Crystal record: RuW2MoC4 (Pmm2)

RuW2MoC4 was built from TaW2MoC4 (Pmm2; itself made from WMoC2 by substitution) by replacing Ta by Ru.

The DFT code relaxed the cell in PBEsol, with the DFT code's soft PAW datasets, plane waves to 420 eV, Gaussian smearing of 0.1 eV. A copy was also relaxed with the machine-learned potential SevenNet-0.

Computing times, on virtual CPUs of a shared Intel Xeon (Granite Rapids) server
Method | k-points | One run
PBEsol | 13×7×7 | 90 s on 1 CPU
r2SCAN | 13×7×7 | 63 s on 1 CPU
SevenNet-0 | n/a | under 1 s on 1 CPU
One run is the wall time to compute the 8-atom cell from scratch, at fixed geometry with those k-points, plus any analysis of its bands, orbitals and charges, which differs between methods.

The formation energy's elemental references include diamond-cubic C. The resistivity is only the part that phonons cause in a perfect, ordered crystal, by the Boltzmann equation with harmonic phonons and no thermal expansion. In tests, half of 39 compounds measured 1.2 to 2 times PBEsol's, in part from their defects. A third measured more, carbides often several times as much, and a few somewhat less. Spin-orbit coupling is left out, and can matter with W: in tests with Ta, W, Re, Ir and Pt, leaving it out put the resistivity 4 to 36% low. The mean over directions is the inverse of the mean conductivity, and is near a polycrystal's value.

The crystal is orthorhombic (Pmm2). Its primitive cell in fractional coordinates:
a, b, c = 2.881, 5.601, 4.991 Å; α, β, γ = 90°, 90°, 90°
C 0 0.752 0.0022
C 0.5 0.7475 0.4971
C 0 0.248 0.0022
C 0.5 0.2525 0.4971
Mo 0.5 0 0.8355
Ru 0.5 0.5 0.8323
W 0 0 0.3347
W 0 0.5 0.3321

Property | PBEsol | SevenNet-0
Formation energy (eV/atom) | −0.048 | 0.136
Volume per atom (Å³) | 10.07 | 10.47
Resistivity from phonons at 300 K (mean over directions), in μΩ cm | 23.8 | n/a
Bulk modulus (GPa) | 389 | 263

It has no band gap in PBEsol, and the states at the Fermi level are mainly Ru d, W d and Mo d.

At 0 K, PBEsol finds no imaginary vibration in a supercell of 96 atoms, though SevenNet-0 finds it unstable, with imaginary vibration in a supercell of 32 atoms (down to 59i cm⁻¹).